Relaxed structures: Y2InAlN4

In Y2InAlN4, one Al atom in 4 was replaced by Si or Pb. All runs used one cell of 32 atoms, in which the atoms and the lattice relaxed.

Y2InAlN4 (Pm), relaxed in r2SCAN:
{"group": "Pm", "cell": {"a": 5.477, "b": 3.594, "c": 6.271, "beta": 90.06}, "sites": [["Al", "1a", 0.9908, 0, 0.9962], ["In", "1b", 0.008, 0.5, 0.4989], ["N", "1a", 0.0918, 0, 0.697], ["N", "1a", 0.6519, 0, 0.0026], ["N", "1b", 0.0871, 0.5, 0.1375], ["N", "1b", 0.6139, 0.5, 0.4985], ["Y", "1a", 0.5132, 0, 0.6747], ["Y", "1b", 0.5162, 0.5, 0.1614]]}

Y2InAlN4 (Pm), relaxed in r2SCAN+rVV10:
{"group": "Pm", "cell": {"a": 5.449, "b": 3.589, "c": 6.264, "beta": 90.08}, "sites": [["Al", "1a", 0.9913, 0, 0.9964], ["In", "1b", 0.0092, 0.5, 0.4986], ["N", "1a", 0.091, 0, 0.6969], ["N", "1a", 0.6513, 0, 0.0027], ["N", "1b", 0.0862, 0.5, 0.1375], ["N", "1b", 0.6135, 0.5, 0.4984], ["Y", "1a", 0.5139, 0, 0.6747], ["Y", "1b", 0.5164, 0.5, 0.1614]]}

Si substituting for Al in Y2InAlN4 (Pm), 1 in 4, relaxed in r2SCAN:
32
Lattice="-5.4423 0 6.3241 5.4459 0 6.3278 5.4441 7.1784 0.0019" pbc="T T T"
N 0.429 0 1.749
Y 2.791 3.592 2.063
In 0.059 1.81 3.166
N 3.332 1.774 3.161
N 3.341 5.383 3.194
In 5.503 5.368 3.168
Y -2.648 1.777 5.308
Y 2.823 1.794 5.286
Y 2.796 5.402 5.31
Y 8.268 5.384 5.288
N 5.894 1.601 5.528
N 0.495 1.813 5.487
N 5.94 5.366 5.489
N 0.45 5.578 5.526
N -1.879 0 6.32
N 3.631 0 6.299
Si 5.368 0 6.329
N -1.907 3.591 6.308
N 3.537 3.587 6.31
Al -0.028 0 6.359
Al -0.061 3.542 6.403
Al 5.384 3.637 6.405
N 0.562 0 8.204
N 0.494 3.571 8.248
N 5.938 3.608 8.25
Y -2.71 0 8.353
Y 2.852 0 8.381
Y 2.793 3.587 8.389
In 0.057 1.743 9.474
N 3.343 1.795 9.52
N 3.334 5.404 9.487
In 5.501 5.435 9.476

Si substituting for Al in Y2InAlN4 (Pm), 1 in 4, relaxed in PBEsol:
32
Lattice="-5.3953 0 6.3003 5.4048 0 6.3091 5.4001 7.1499 0.0044" pbc="T T T"
N 0.431 0 1.754
Y 2.775 3.577 2.059
In 0.068 1.801 3.158
N 3.304 1.768 3.156
In 5.468 5.349 3.163
N 3.308 5.363 3.185
Y -2.615 1.774 5.289
Y 2.791 1.783 5.268
Y 2.786 5.376 5.294
Y 8.191 5.367 5.273
N 5.852 1.609 5.52
N 0.483 1.808 5.457
N 5.884 5.342 5.461
N 0.452 5.541 5.516
N -1.877 0 6.299
Al -0.022 0 6.329
N 3.592 0 6.279
Si 5.333 0 6.315
N -1.903 3.586 6.285
N 3.497 3.564 6.289
Al -0.047 3.561 6.367
Al 5.353 3.588 6.371
N 0.56 0 8.18
N 0.497 3.563 8.222
N 5.897 3.587 8.227
Y -2.674 0 8.329
Y 2.832 0 8.356
Y 2.78 3.573 8.363
In 0.072 1.743 9.446
N 3.313 1.787 9.489
N 3.309 5.382 9.461
In 5.472 5.407 9.45

Si substituting for Al in Y2InAlN4 (Pm), 1 in 4, relaxed in r2SCAN+rVV10:
32
Lattice="-5.4167 0 6.317 5.4218 0 6.322 5.4193 7.1607 0.0025" pbc="T T T"
N 0.422 0 1.747
Y 2.783 3.583 2.06
In 0.065 1.803 3.165
N 3.318 1.77 3.159
N 3.325 5.371 3.192
In 5.484 5.357 3.168
Y -2.63 1.774 5.303
Y 2.806 1.788 5.279
Y 2.789 5.386 5.305
Y 8.225 5.372 5.281
N 5.866 1.603 5.524
N 0.485 1.81 5.481
N 5.905 5.351 5.483
N 0.446 5.557 5.521
N -1.874 0 6.316
N 3.611 0 6.29
Si 5.345 0 6.324
N -1.9 3.587 6.301
N 3.519 3.573 6.304
Al -0.026 0 6.353
Al -0.055 3.546 6.392
Al 5.364 3.614 6.394
N 0.558 0 8.198
N 0.489 3.565 8.24
N 5.908 3.595 8.242
Y -2.694 0 8.345
Y 2.844 0 8.371
Y 2.785 3.578 8.38
In 0.065 1.742 9.468
N 3.327 1.79 9.512
N 3.321 5.391 9.479
In 5.484 5.419 9.47

Pb substituting for Al in Y2InAlN4 (Pm), 1 in 4, spin-polarized, relaxed in r2SCAN:
32
Lattice="-5.5253 0 6.2959 5.535 0 6.3047 5.5301 7.3241 0.0044" pbc="T T T"
Y 2.831 3.669 2.062
N 0.661 0 2.193
N 3.402 5.518 3.116
In 0.027 1.846 3.173
N 3.401 1.888 3.221
In 5.558 5.478 3.177
N 6.2 2.303 5.226
N 0.67 5.021 5.222
Y -2.577 1.865 5.27
Y 2.731 1.874 5.304
Y 8.261 5.45 5.308
Y 2.953 5.459 5.274
N 0.384 1.772 5.474
N 5.914 5.552 5.479
Pb -5.385 0 6.227
N -1.991 0 6.323
Al -0.114 0 6.346
N 3.445 0 6.268
Al -0.06 3.573 6.3
N 3.612 3.631 6.303
N -1.918 3.693 6.299
Al 5.47 3.751 6.305
N 6.057 3.635 8.176
N 0.526 3.689 8.171
N 0.411 0 8.263
Y 2.735 0 8.374
Y 2.836 3.656 8.362
Y -2.546 0 8.453
N 3.407 1.806 9.416
In 0.038 1.937 9.425
In 5.568 5.387 9.43
N 3.406 5.436 9.521

Pb substituting for Al in Y2InAlN4 (Pm), 1 in 4, spin-polarized, relaxed in PBEsol:
32
Lattice="-5.4807 0 6.2791 5.4886 0 6.2864 5.4847 7.2954 0.0037" pbc="T T T"
Y 2.812 3.654 2.056
N 0.669 0 2.187
N 3.369 5.498 3.103
In 0.036 1.838 3.163
N 3.369 1.881 3.211
In 5.521 5.457 3.166
Y -2.549 1.859 5.25
N 6.147 2.255 5.225
N 0.662 5.04 5.221
Y 2.705 1.863 5.285
Y 2.936 5.436 5.254
Y 8.189 5.432 5.289
N 0.376 1.772 5.452
N 5.861 5.524 5.456
Pb -5.337 0 6.216
N -1.993 0 6.299
Al -0.109 0 6.321
N 3.395 0 6.251
Al -0.055 3.569 6.281
N 3.567 3.613 6.284
N -1.918 3.683 6.28
Al 5.43 3.726 6.285
N 0.397 0 8.242
N 6.008 3.62 8.159
N 0.523 3.676 8.155
Y 2.704 0 8.349
Y 2.816 3.641 8.339
Y -2.51 0 8.429
N 3.372 1.797 9.386
In 0.046 1.927 9.406
In 5.531 5.369 9.41
N 3.373 5.414 9.494

Pb substituting for Al in Y2InAlN4 (Pm), 1 in 4, spin-polarized, relaxed in r2SCAN+rVV10:
32
Lattice="-5.4949 0 6.2847 5.5074 0 6.2961 5.5011 7.3134 0.0057" pbc="T T T"
Y 2.819 3.663 2.061
N 0.648 0 2.186
N 3.383 5.509 3.113
In 0.034 1.846 3.17
N 3.381 1.884 3.216
In 5.536 5.468 3.176
N 6.161 2.297 5.22
N 0.66 5.016 5.214
Y -2.564 1.86 5.262
Y 2.722 1.871 5.297
Y 8.223 5.442 5.303
Y 2.937 5.453 5.267
N 0.381 1.769 5.465
N 5.882 5.544 5.471
Pb -5.345 0 6.21
N -1.983 0 6.314
Al -0.109 0 6.335
N 3.435 0 6.256
Al -0.057 3.567 6.291
N 3.589 3.628 6.294
N -1.912 3.685 6.289
Al 5.445 3.747 6.296
N 0.41 0 8.25
N 6.021 3.63 8.165
N 0.52 3.683 8.16
Y -2.534 0 8.44
Y 2.732 0 8.36
Y 2.825 3.651 8.351
N 3.39 1.804 9.404
In 0.045 1.93 9.41
In 5.547 5.384 9.416
N 3.387 5.43 9.507
